Computed properties of VNbCN (Pm)

This crystal was modelled from TaNbCN (Pm; itself made from NbN by substitution) by replacing Ta by V.

Method
VASP relaxed the cell in PBEsol, with PBE PAW potentials (C, N, V_sv, Nb_sv), a 520 eV cutoff, Gaussian smearing of 0.1 eV. A copy was also relaxed with the machine-learned potential MACE-MPA-0 and LAK (VASP).

Computing times, on virtual CPUs of a shared server
Method | k-points | One run
PBEsol (VASP) | 7×13×6 | 3.3 min on 2 CPUs
LAK (VASP) | 7×13×6 | 2.8 min on 8 CPUs
MACE-MPA-0 | n/a | under 1 s on 1 CPU
One run is the wall time to compute the 8-atom cell from scratch, at fixed geometry with those k-points, plus any analysis of its bands, orbitals and charges, which differs between methods.

The density of states is a broadened average over interpolated bands, and can be 20% or more from the value at the Fermi level itself. The formation energy's elemental references include diamond-cubic C.

Structure
Monoclinic, Pm (No. 6), with a = 4.978 Å, b = 2.747 Å, c = 5.761 Å, β = 90.0°
C 1a (0.325, 0, 0.488), 1a (0.346, 0, 0.013)
N 1a (0.823, 0, 0.760), 1a (0.839, 0, 0.239)
Nb 1b (0.166, 1/2, 0.756), 1b (0.667, 1/2, 0.493)
V 1b (0.169, 1/2, 0.246), 1b (0.666, 1/2, 0.004)

Stability
At 0 K, MACE-MPA-0 finds no imaginary vibration in a supercell of 32 atoms.

Properties
Method | Formation energy (eV/atom) | Volume per atom (Å³) | Bulk modulus (GPa) | Density of states within 0.4 eV of E_F (states/eV per atom)
PBEsol | −0.746 | 9.85 | n/a | 0.61
MACE-MPA-0 | −0.556 | 10.28 | 315 | n/a
LAK | n/a | 10.31 | n/a | 0.60

It has no band gap in PBEsol, and the states at the Fermi level are mainly V d and Nb d.